Relaxed structures: ZnWO4

Shear strain was applied to ZnWO4 between [100] and [010]. The strain is the decrease of the right angle between them, in hundredths of a radian. Only the atoms relaxed in the strained cells.

ZnWO4 (P2/c), +1.5% shear strain between [100] and [010], relaxed in PBE (VASP):
{"group": "P-1", "cell": {"a": 4.739, "b": 4.978, "c": 5.819, "alpha": 89.99, "beta": 89.14, "gamma": 89.12}, "sites": [["O", "2i", 0.215, 0.0645, 0.8928], ["O", "2i", 0.2152, 0.5629, 0.1047], ["O", "2i", 0.2547, 0.0968, 0.3719], ["O", "2i", 0.2573, 0.5986, 0.6257], ["W", "2i", 0.0023, 0.2493, 0.1797], ["Zn", "2i", 0.4978, 0.7476, 0.3199]]}

ZnWO4 (P2/c), +3% shear strain between [100] and [010], relaxed in PBE (VASP):
{"group": "P-1", "cell": {"a": 4.739, "b": 4.978, "c": 5.819, "alpha": 89.97, "beta": 88.28, "gamma": 89.12}, "sites": [["O", "2i", 0.2151, 0.0653, 0.8916], ["O", "2i", 0.2154, 0.5622, 0.1036], ["O", "2i", 0.2533, 0.0958, 0.3706], ["O", "2i", 0.2587, 0.5994, 0.6246], ["W", "2i", 0.0046, 0.2486, 0.1796], ["Zn", "2i", 0.4955, 0.7452, 0.3195]]}

ZnWO4 (P2/c), +4.5% shear strain between [100] and [010], relaxed in PBE (VASP):
{"group": "P-1", "cell": {"a": 4.74, "b": 4.978, "c": 5.82, "alpha": 89.96, "beta": 87.42, "gamma": 89.12}, "sites": [["O", "2i", 0.2152, 0.0661, 0.8903], ["O", "2i", 0.2156, 0.5616, 0.1024], ["O", "2i", 0.2518, 0.095, 0.3691], ["O", "2i", 0.26, 0.6001, 0.6235], ["W", "2i", 0.0066, 0.2479, 0.1794], ["Zn", "2i", 0.4929, 0.7429, 0.3189]]}
